Relaxed structures: Ga5P4As

In Ga5P4As, one Ga atom in 15 (site 2 of 5) was replaced by Mg, Ge or Sn. All runs used one cell of 30 atoms, in which the atoms and the lattice relaxed.

Mg substituting for Ga (site 2 of 5) in Ga5P4As (Cm), 1 in 15, relaxed in PBEsol:
30
Lattice="-6.4664 -5.8137 -0.013 -6.4664 5.8137 -0.013 4.6861 0 -8.296" pbc="T T T"
P 0.599 -1.938 -7.868
P -5.935 0.083 -7.922
P 0.531 1.855 -7.909
Ga -5.293 1.94 -6.653
Mg -5.284 -1.938 -6.636
Ga 1.173 -0.002 -6.64
P -2.837 -1.938 -6.267
P -2.951 1.939 -6.261
P 3.515 -0.001 -6.248
Ga -2.294 -3.869 -5.073
Ga -2.294 -0.007 -5.073
Ga -2.357 3.876 -5.026
P 0.003 0.02 -4.568
P -6.463 1.918 -4.581
P -6.555 -1.938 -4.502
Ga -5.962 -3.859 -3.311
Ga -5.962 -0.017 -3.311
Ga -5.973 3.876 -3.344
As -3.534 -3.855 -2.955
As -3.534 -0.021 -2.955
As -3.581 3.876 -2.911
Ga -2.888 -1.938 -1.594
Ga -9.408 0.021 -1.617
Ga -2.942 1.917 -1.604
P -7.081 -3.869 -1.233
P -7.081 -0.007 -1.233
P -7.037 3.876 -1.235
Ga -6.455 -5.791 -0.023
Ga -6.412 -1.938 -0.022
Ga -6.455 1.915 -0.023

Ge substituting for Ga (site 2 of 5) in Ga5P4As (Cm), 1 in 15, relaxed in PBEsol:
30
Lattice="-6.4261 -5.8317 -0.0076 -6.4261 5.8317 -0.0076 4.6638 0 -8.2652" pbc="T T T"
P 0.571 -1.944 -7.82
P -5.852 0.033 -7.833
P 0.574 1.911 -7.825
Ge -5.264 -1.944 -6.616
Ga 1.167 -0.018 -6.593
Ga -5.259 1.961 -6.601
P -2.898 -1.944 -6.237
P 3.5 -0.002 -6.234
P -2.926 1.946 -6.241
Ga -2.333 -3.9 -5.023
Ga -2.333 0.012 -5.023
Ga -2.334 3.888 -5.04
P -0.026 -0.006 -4.563
P -6.452 1.95 -4.571
P -6.453 -1.944 -4.542
Ga -5.905 -3.906 -3.328
Ga -5.905 0.019 -3.328
Ga -5.917 3.888 -3.329
As -3.512 -3.887 -2.893
As -3.512 -0.001 -2.893
As -3.513 3.888 -2.901
Ga -2.898 -1.944 -1.58
Ga -9.313 -0.006 -1.601
Ga -2.887 1.949 -1.594
P -6.992 -3.89 -1.238
P -6.992 0.002 -1.238
P -6.997 3.888 -1.235
Ga -6.404 -1.944 -0.04
Ga -6.416 1.949 -0.019
Ga -6.416 5.827 -0.019

Sn substituting for Ga (site 2 of 5) in Ga5P4As (Cm), 1 in 15, relaxed in PBEsol:
30
Lattice="-6.4595 -5.8639 -0.0134 -6.4595 5.8639 -0.0134 4.6807 0 -8.3029" pbc="T T T"
P 0.589 -1.955 -7.869
P -5.927 0.135 -7.948
P 0.532 1.82 -7.934
Sn -5.294 -1.955 -6.657
Ga 1.172 -0.04 -6.622
Ga -5.288 1.995 -6.636
P -2.781 -1.955 -6.254
P 3.514 -0.004 -6.255
P -2.946 1.959 -6.269
Ga -2.317 -3.937 -5.047
Ga -2.317 0.028 -5.047
Ga -2.385 3.909 -5.048
P -0.012 0.004 -4.577
P -6.472 1.951 -4.59
P -6.56 -1.955 -4.456
Ga -5.967 3.909 -3.352
Ga -5.935 -3.938 -3.317
Ga -5.935 0.029 -3.317
As -3.525 -3.89 -2.928
As -3.525 -0.02 -2.928
As -3.566 3.909 -2.909
Ga -9.371 0.009 -1.656
Ga -2.895 -1.955 -1.595
Ga -2.911 1.946 -1.643
P -7.052 -3.908 -1.241
P -7.052 -0.002 -1.241
P -7.029 3.909 -1.243
Ga -6.405 -1.955 -0.066
Ga -0.023 0.006 -0.018
Ga -6.482 1.949 -0.032
